VHg (Pm-3m)

VHg was built from VAu (P21/m) by replacing Au by Hg, then relaxing it anew from the CsCl type structure.

PBEsol: plane-wave DFT (GPAW), gave the structure
LDA+SOC: plane-wave DFT (VASP), at the PBEsol geometry
MACE-MPA-0: machine-learned potential, relaxed for itself

Computing times, on virtual CPUs of a shared AMD EPYC server
Method | k-points | One run
PBEsol (GPAW) | 11×11×11 | 64 s on 2 CPUs
LDA+SOC (VASP) | 11×11×11 | not given
r2SCAN (GPAW) | 11×11×11 | 69 s on 8 CPUs
SCAN+rVV10 (VASP) | 11×11×11 | not given
RPA@PBEsol (VASP) | n/a | not given
MACE-MPA-0 | n/a | under 1 s on 1 CPU
PBEsol+DMFT (w2dynamics) | 10×10×10 | not given
One run is the wall time to compute the 2-atom cell from scratch, at fixed geometry with those k-points, plus any analysis of its bands, orbitals and charges, which differs between methods. The RPA's time for a cell covers about twenty starts of its program, on the primitive cell and several k-meshes, which count as one run. DMFT's k-points and times are for primitive cells, which can have fewer atoms, and one run covers its bands and all the iterations of its loop.

A machine-learned potential finds that this structure, once disturbed, distorts and gains at least 103 meV per atom. Bulk VHg (CsCl type) was computed with parallel spins. At its relaxed geometry under PBEsol, the lower of two antiparallel starts ends about 90 meV per magnetic atom lower, so the moment, gap and stability given are not the ground state's.

{"space_group": "Pm-3m (No. 221)", "abc_angstrom": [3.253, 3.253, 3.253], "angles": [90, 90, 90], "sites": [["V", "1a", 0, 0, 0], ["Hg", "1b", 0.5, 0.5, 0.5]]}

Formation energy (eV/atom): PBEsol gives 0.431, MACE-MPA-0 gives 0.479
Spin moment per atom (μB): PBEsol gives 1.02, LDA+SOC gives 0.46
Volume per atom (Å³): PBEsol gives 17.21, MACE-MPA-0 gives 18.32
Bulk modulus (GPa): MACE-MPA-0 gives 86

It has no band gap in PBEsol, and the states at the Fermi level are mainly V d. r2SCAN in the program GPAW disagrees on the spin moment per atom, giving 1.39 μB. SCAN+rVV10 in the program VASP disagrees on the formation energy, giving 0.272 eV/atom. Dynamical mean-field theory (PBEsol+DMFT in w2dynamics; U = 4.9 eV and J = 0.64 eV on V d) describes the paramagnet at 600 K. Such results depend on U and J. The paramagnet is a bad metal, in which d electrons of V scatter too strongly to form quasiparticles, so it has no mass enhancement. It has unscreened d moments of up to 3.2 μB.

At 0 K, MACE-MPA-0 finds it unstable, with imaginary vibration in a supercell of 16 atoms (down to 39i cm⁻¹). In PBEsol another structure, of space group P21/m, lies 200 meV/atom lower. The RPA's numerical error is about 5 meV per atom in a crystal with a clear gap and 15 in one without (40 in a magnetic metal), or at times three times that, so it doesn't resolve smaller differences. In RPA@PBEsol (VASP), at the PBEsol geometry and so with some strain energy, this crystal's formation energy from the elements is 0.349 eV/atom, and another structure, of space group P21/m, lies 131 meV/atom lower.